Relaxed structures: InSbS3

In InSbS3, a fraction x of the S atoms was replaced by Te. Every composition used one cell of 10 atoms with 6 of these sites, and the atoms and the lattice relaxed.

InSbS3 (Cm), relaxed in r2SCAN+D3(BJ) (our DFT code):
{"group": "Cm", "cell": {"a": 6.671, "b": 3.85, "c": 9.108, "beta": 90.02}, "sites": [["In", "2a", 0.1665, 0.5, 0.1973], ["S", "2a", 0.0001, 0, 0.0101], ["S", "2a", 0.1667, 0.5, 0.6537], ["S", "2a", 0.3333, 0, 0.3303], ["Sb", "2a", 0.3333, 0, 0.8087]]}

InSbS3 (Cm), relaxed in rVV10 (our DFT code):
{"group": "Cm", "cell": {"a": 6.8, "b": 3.927, "c": 9.137, "beta": 90.01}, "sites": [["In", "2a", 0.3333, 0, 0.2009], ["S", "2a", 0.0002, 0, 0.01], ["S", "2a", 0.1667, 0.5, 0.3358], ["S", "2a", 0.3333, 0, 0.6481], ["Sb", "2a", 0.1666, 0.5, 0.8051]]}

InSbS3 (started in Cm), relaxed in r2SCAN+D3(BJ)-ATM (our DFT code):
{"group": "P3m1", "cell": {"a": 3.855, "c": 9.156}, "sites": [["In", "1a", 0, 0, 0.8035], ["S", "1a", 0, 0, 0.3446], ["S", "1b", "1/3", "2/3", 0.6714], ["S", "1c", "2/3", "1/3", 0.99], ["Sb", "1b", "1/3", "2/3", 0.1905]]}

InSbS3 (started in Cm), relaxed in HSE06+D3(BJ) (our DFT code):
{"group": "P3m1", "cell": {"a": 3.814, "c": 8.871}, "sites": [["In", "1a", 0, 0, 0.1998], ["S", "1a", 0, 0, 0.6487], ["S", "1b", "1/3", "2/3", 0.0097], ["S", "1c", "2/3", "1/3", 0.3357], ["Sb", "1c", "2/3", "1/3", 0.8061]]}

InSbS3 (Cm), relaxed in LDA (SIESTA):
{"group": "Cm", "cell": {"a": 6.654, "b": 3.842, "c": 8.805, "beta": 90.0}, "sites": [["In", "2a", 0.3333, 0, 0.798], ["S", "2a", 0, 0, 0.9894], ["S", "2a", 0.1666, 0.5, 0.6585], ["S", "2a", 0.3334, 0, 0.3593], ["Sb", "2a", 0.1667, 0.5, 0.1948]]}

In2Sb2TeS5 (Cm), relaxed in rVV10 (our DFT code):
{"group": "Cm", "cell": {"a": 19.77, "b": 3.952, "c": 7.077, "beta": 108.78}, "sites": [["In", "2a", 0.093, 0, 0.4417], ["In", "2a", 0.1269, 0.5, 0.9842], ["S", "2a", 0.1703, 0.5, 0.3642], ["S", "2a", 0.172, 0, 0.8246], ["S", "2a", 0.3202, 0.5, 0.1581], ["S", "2a", 0.3219, 0, 0.6476], ["S", "2a", 0.4972, 0, 0.4644], ["Sb", "2a", 0.3936, 0.5, 0.5575], ["Sb", "2a", 0.398, 0, 0.075], ["Te", "2a", 0.007, 0, 0.9827]]}

In2Sb2TeS5 (Cm), relaxed in r2SCAN+D3(BJ)-ATM (our DFT code):
{"group": "Cm", "cell": {"a": 19.786, "b": 3.875, "c": 6.976, "beta": 108.69}, "sites": [["In", "2a", 0.0922, 0, 0.4378], ["In", "2a", 0.1225, 0.5, 0.9792], ["S", "2a", 0.1672, 0.5, 0.3582], ["S", "2a", 0.1674, 0, 0.8207], ["S", "2a", 0.3246, 0.5, 0.1643], ["S", "2a", 0.3249, 0, 0.6472], ["S", "2a", 0.4979, 0, 0.4628], ["Sb", "2a", 0.3949, 0.5, 0.5603], ["Sb", "2a", 0.4017, 0, 0.0845], ["Te", "2a", 0.0067, 0, 0.985]]}

In2Sb2TeS5 (Cm), relaxed in HSE06+D3(BJ) (our DFT code):
{"group": "Cm", "cell": {"a": 19.212, "b": 3.833, "c": 6.881, "beta": 108.98}, "sites": [["In", "2a", 0.093, 0, 0.4401], ["In", "2a", 0.1254, 0.5, 0.9814], ["S", "2a", 0.1698, 0.5, 0.3622], ["S", "2a", 0.1711, 0, 0.8231], ["S", "2a", 0.3207, 0.5, 0.1592], ["S", "2a", 0.3225, 0, 0.6465], ["S", "2a", 0.4973, 0, 0.4652], ["Sb", "2a", 0.3943, 0.5, 0.559], ["Sb", "2a", 0.399, 0, 0.0797], ["Te", "2a", 0.0068, 0, 0.9838]]}

In2Sb2TeS5 (Cm), relaxed in LDA (SIESTA):
{"group": "Cm", "cell": {"a": 19.101, "b": 3.887, "c": 6.859, "beta": 109.13}, "sites": [["In", "2a", 0.0944, 0, 0.4439], ["In", "2a", 0.1257, 0.5, 0.9802], ["S", "2a", 0.1725, 0.5, 0.3677], ["S", "2a", 0.1752, 0, 0.8289], ["S", "2a", 0.3153, 0.5, 0.1511], ["S", "2a", 0.32, 0, 0.6466], ["S", "2a", 0.4979, 0, 0.4756], ["Sb", "2a", 0.3951, 0, 0.0643], ["Sb", "2a", 0.3965, 0.5, 0.5536], ["Te", "2a", 0.0073, 0, 0.988]]}

InSbTe2S (Cm), unstable to distortion according to a learned potential, relaxed in r2SCAN+D3(BJ) (our DFT code):
{"group": "Cm", "cell": {"a": 20.867, "b": 4.155, "c": 7.102, "beta": 106.47}, "sites": [["In", "2a", 0.1019, 0, 0.765], ["In", "2a", 0.1026, 0.5, 0.2477], ["S", "2a", 0.1577, 0.5, 0.9695], ["S", "2a", 0.3376, 0.5, 0.5247], ["Sb", "2a", 0.3995, 0.5, 0.2582], ["Sb", "2a", 0.4024, 0, 0.7416], ["Te", "2a", 0.001, 0, 0.996], ["Te", "2a", 0.005, 0.5, 0.4991], ["Te", "2a", 0.1785, 0, 0.4859], ["Te", "2a", 0.3138, 0, 0.0123]]}

InSbTe2S (Cm), unstable to distortion according to a learned potential, relaxed in rVV10 (our DFT code):
{"group": "Cm", "cell": {"a": 20.74, "b": 4.274, "c": 7.213, "beta": 105.05}, "sites": [["In", "2a", 0.3905, 0, 0.7455], ["In", "2a", 0.3984, 0.5, 0.2392], ["S", "2a", 0.1666, 0, 0.4697], ["S", "2a", 0.3401, 0, 0.0373], ["Sb", "2a", 0.0984, 0.5, 0.2509], ["Sb", "2a", 0.1049, 0, 0.7377], ["Te", "2a", 0.0005, 0, 0.0099], ["Te", "2a", 0.1907, 0.5, 0.9843], ["Te", "2a", 0.315, 0.5, 0.5132], ["Te", "2a", 0.4949, 0, 0.5123]]}

InSbTe2S (Cm), unstable to distortion according to a learned potential, relaxed in SCAN+rVV10 (VASP):
{"group": "Cm", "cell": {"a": 20.905, "b": 4.16, "c": 7.096, "beta": 106.35}, "sites": [["In", "2a", 0.3977, 0, 0.7472], ["In", "2a", 0.3977, 0.5, 0.2322], ["S", "2a", 0.1628, 0, 0.4796], ["S", "2a", 0.3428, 0, 0.0268], ["Sb", "2a", 0.0976, 0.5, 0.259], ["Sb", "2a", 0.0996, 0, 0.7439], ["Te", "2a", 0.1863, 0.5, 0.9908], ["Te", "2a", 0.3214, 0.5, 0.5109], ["Te", "2a", 0.4951, 0, 0.5031], ["Te", "2a", 0.499, 0.5, 0.0064]]}

InSbTe2S (Cm), unstable to distortion according to a learned potential, relaxed in r2SCAN+D3(BJ)-ATM (our DFT code):
{"group": "Cm", "cell": {"a": 20.961, "b": 4.161, "c": 7.112, "beta": 106.47}, "sites": [["In", "2a", 0.1017, 0, 0.7659], ["In", "2a", 0.1022, 0.5, 0.2483], ["S", "2a", 0.1571, 0.5, 0.9703], ["S", "2a", 0.3382, 0.5, 0.5239], ["Sb", "2a", 0.3999, 0.5, 0.2582], ["Sb", "2a", 0.4028, 0, 0.7413], ["Te", "2a", 0.0009, 0, 0.9952], ["Te", "2a", 0.0049, 0.5, 0.4986], ["Te", "2a", 0.1777, 0, 0.4865], ["Te", "2a", 0.3146, 0, 0.0117]]}

InSbTe2S (Cm), unstable to distortion according to a learned potential, relaxed in HSE06+D3(BJ) (our DFT code):
{"group": "Cm", "cell": {"a": 20.252, "b": 4.095, "c": 6.993, "beta": 106.72}, "sites": [["In", "2a", 0.1035, 0, 0.7634], ["In", "2a", 0.104, 0.5, 0.2474], ["S", "2a", 0.1612, 0.5, 0.97], ["S", "2a", 0.3342, 0.5, 0.5246], ["Sb", "2a", 0.3979, 0.5, 0.2568], ["Sb", "2a", 0.4004, 0, 0.7412], ["Te", "2a", 0.0009, 0, 0.9978], ["Te", "2a", 0.0052, 0.5, 0.5007], ["Te", "2a", 0.1826, 0, 0.4866], ["Te", "2a", 0.31, 0, 0.0114]]}

InSbTe2S (Cm), unstable to distortion according to a learned potential, relaxed in LDA (SIESTA):
{"group": "Cm", "cell": {"a": 20.076, "b": 4.143, "c": 7.051, "beta": 106.21}, "sites": [["In", "2a", 0.3932, 0, 0.7574], ["In", "2a", 0.3964, 0.5, 0.2443], ["S", "2a", 0.1699, 0, 0.4666], ["S", "2a", 0.3358, 0, 0.0393], ["Sb", "2a", 0.1, 0.5, 0.2531], ["Sb", "2a", 0.1035, 0, 0.7407], ["Te", "2a", 0.194, 0.5, 0.9831], ["Te", "2a", 0.3143, 0.5, 0.5193], ["Te", "2a", 0.4947, 0, 0.4994], ["Te", "2a", 0.4981, 0.5, 0.997]]}

In2Sb2Te5S (Cm), relaxed in rVV10 (our DFT code):
{"group": "Cm", "cell": {"a": 21.662, "b": 4.283, "c": 7.371, "beta": 109.51}, "sites": [["In", "2a", 0.1008, 0.5, 0.2563], ["In", "2a", 0.1069, 0, 0.7915], ["S", "2a", 0.1628, 0.5, 0.0005], ["Sb", "2a", 0.402, 0, 0.7324], ["Sb", "2a", 0.4053, 0.5, 0.2412], ["Te", "2a", 0.0049, 0.5, 0.5023], ["Te", "2a", 0.0052, 0, 0.9978], ["Te", "2a", 0.1768, 0, 0.5112], ["Te", "2a", 0.3174, 0.5, 0.4792], ["Te", "2a", 0.3179, 0, 0.9876]]}

In2Sb2Te5S (Cm), relaxed in r2SCAN+D3(BJ)-ATM (our DFT code):
{"group": "Cm", "cell": {"a": 21.682, "b": 4.199, "c": 7.23, "beta": 109.21}, "sites": [["In", "2a", 0.3966, 0.5, 0.2138], ["In", "2a", 0.4012, 0, 0.7454], ["S", "2a", 0.3426, 0, 0.0061], ["Sb", "2a", 0.0924, 0, 0.7566], ["Sb", "2a", 0.0953, 0.5, 0.2644], ["Te", "2a", 0.1775, 0.5, 0.0085], ["Te", "2a", 0.1779, 0, 0.5154], ["Te", "2a", 0.3275, 0.5, 0.4931], ["Te", "2a", 0.4945, 0, 0.4968], ["Te", "2a", 0.4945, 0.5, 0.9999]]}

In2Sb2Te5S (Cm), relaxed in HSE06+D3(BJ) (our DFT code):
{"group": "Cm", "cell": {"a": 20.953, "b": 4.121, "c": 7.105, "beta": 109.61}, "sites": [["In", "2a", 0.3933, 0.5, 0.2095], ["In", "2a", 0.4006, 0, 0.7444], ["S", "2a", 0.337, 0, 0.9985], ["Sb", "2a", 0.0937, 0, 0.7579], ["Sb", "2a", 0.0983, 0.5, 0.2682], ["Te", "2a", 0.1821, 0.5, 0.0123], ["Te", "2a", 0.1831, 0, 0.5233], ["Te", "2a", 0.3233, 0.5, 0.4893], ["Te", "2a", 0.4938, 0, 0.4946], ["Te", "2a", 0.4948, 0.5, 0.002]]}

In2Sb2Te5S (Cm), relaxed in LDA (SIESTA):
{"group": "Cm", "cell": {"a": 21.009, "b": 4.158, "c": 7.184, "beta": 109.9}, "sites": [["In", "2a", 0.101, 0.5, 0.9467], ["In", "2a", 0.1065, 0, 0.4238], ["S", "2a", 0.1649, 0.5, 0.3273], ["Sb", "2a", 0.402, 0, 0.0727], ["Sb", "2a", 0.4057, 0.5, 0.5705], ["Te", "2a", 0.005, 0, 0.0088], ["Te", "2a", 0.0067, 0.5, 0.5058], ["Te", "2a", 0.1783, 0, 0.8438], ["Te", "2a", 0.3142, 0.5, 0.1542], ["Te", "2a", 0.3157, 0, 0.6465]]}

InSbTe3 (Cm), relaxed in r2SCAN+D3(BJ) (our DFT code):
{"group": "Cm", "cell": {"a": 7.381, "b": 4.267, "c": 10.244, "beta": 90.04}, "sites": [["In", "2a", 0.1667, 0.5, 0.8062], ["Sb", "2a", 0.3335, 0, 0.1881], ["Te", "2a", 0.167, 0.5, 0.3522], ["Te", "2a", 0.3331, 0, 0.66], ["Te", "2a", 0.4997, 0.5, 0.9934]]}

InSbTe3 (Cm), relaxed in rVV10 (our DFT code):
{"group": "Cm", "cell": {"a": 7.54, "b": 4.363, "c": 10.238, "beta": 90.03}, "sites": [["In", "2a", 0.3335, 0, 0.1985], ["Sb", "2a", 0.1665, 0.5, 0.8074], ["Te", "2a", 0.0001, 0, 0.0056], ["Te", "2a", 0.1672, 0.5, 0.3492], ["Te", "2a", 0.3327, 0, 0.6394]]}

InSbTe3 (Cm), relaxed in r2SCAN+D3(BJ)-ATM (our DFT code):
{"group": "Cm", "cell": {"a": 7.392, "b": 4.274, "c": 10.288, "beta": 90.03}, "sites": [["In", "2a", 0.1667, 0.5, 0.8068], ["Sb", "2a", 0.3334, 0, 0.1874], ["Te", "2a", 0.167, 0.5, 0.3508], ["Te", "2a", 0.3331, 0, 0.6615], ["Te", "2a", 0.4998, 0.5, 0.9936]]}

InSbTe3 (Cm), relaxed in HSE06+D3(BJ) (our DFT code):
{"group": "Cm", "cell": {"a": 7.246, "b": 4.193, "c": 9.897, "beta": 90.03}, "sites": [["In", "2a", 0.1665, 0.5, 0.8035], ["Sb", "2a", 0.3335, 0, 0.1919], ["Te", "2a", 0.1674, 0.5, 0.3613], ["Te", "2a", 0.3328, 0, 0.6505], ["Te", "2a", 0.4999, 0.5, 0.9928]]}

InSbTe3 (Cm), relaxed in LDA (SIESTA):
{"group": "Cm", "cell": {"a": 7.334, "b": 4.24, "c": 9.882, "beta": 90.0}, "sites": [["In", "2a", 0.3333, 0, 0.1984], ["Sb", "2a", 0.1666, 0.5, 0.8075], ["Te", "2a", 0.0002, 0, 0.0074], ["Te", "2a", 0.1667, 0.5, 0.3534], ["Te", "2a", 0.3331, 0, 0.6333]]}
